Relaxed structures: BaAuSn

The crystal structure of BaAuSn was changed from P-6m2 to Pnma, Pmmm or P63/mmc. The composition was held, and the atoms and the lattice relaxed within each structure's symmetry.

BaAuSn (P-6m2), relaxed in LDA (VASP):
{"group": "P-6m2", "cell": {"a": 4.834, "c": 4.196}, "sites": [["Au", "1d", "1/3", "2/3", 0.5], ["Ba", "1a", 0, 0, 0], ["Sn", "1f", "2/3", "1/3", 0.5]]}

BaAuSn (P-6m2), relaxed in SG4 (VASP):
{"group": "P-6m2", "cell": {"a": 4.88, "c": 4.225}, "sites": [["Au", "1d", "1/3", "2/3", 0.5], ["Ba", "1a", 0, 0, 0], ["Sn", "1f", "2/3", "1/3", 0.5]]}

BaAuSn (Pnma), relaxed in SG4 (VASP):
{"group": "Pnma", "cell": {"a": 8.258, "b": 4.972, "c": 7.988}, "sites": [["Au", "4c", 0.1833, 0.75, 0.5896], ["Ba", "4c", 0.0126, 0.25, 0.8156], ["Sn", "4c", 0.172, 0.25, 0.4125]]}

BaAuSn (Pmmm), relaxed in SG4 (VASP):
{"group": "Pmmm", "cell": {"a": 4.591, "b": 4.717, "c": 8.389}, "sites": [["Au", "2s", 0.5, 0, 0.3362], ["Ba", "1a", 0, 0, 0], ["Ba", "1g", 0, 0.5, 0.5], ["Sn", "2t", 0.5, 0.5, 0.1699]]}

BaAuSn (P63/mmc), relaxed in LDA (VASP):
{"group": "P6_3/mmc", "cell": {"a": 4.654, "c": 9.517}, "sites": [["Au", "2c", "1/3", "2/3", 0.25], ["Ba", "2a", 0, 0, 0], ["Sn", "2d", "1/3", "2/3", 0.75]]}

BaAuSn (P63/mmc), relaxed in SG4 (VASP):
{"group": "P6_3/mmc", "cell": {"a": 4.694, "c": 9.619}, "sites": [["Au", "2c", "1/3", "2/3", 0.25], ["Ba", "2a", 0, 0, 0], ["Sn", "2d", "1/3", "2/3", 0.75]]}
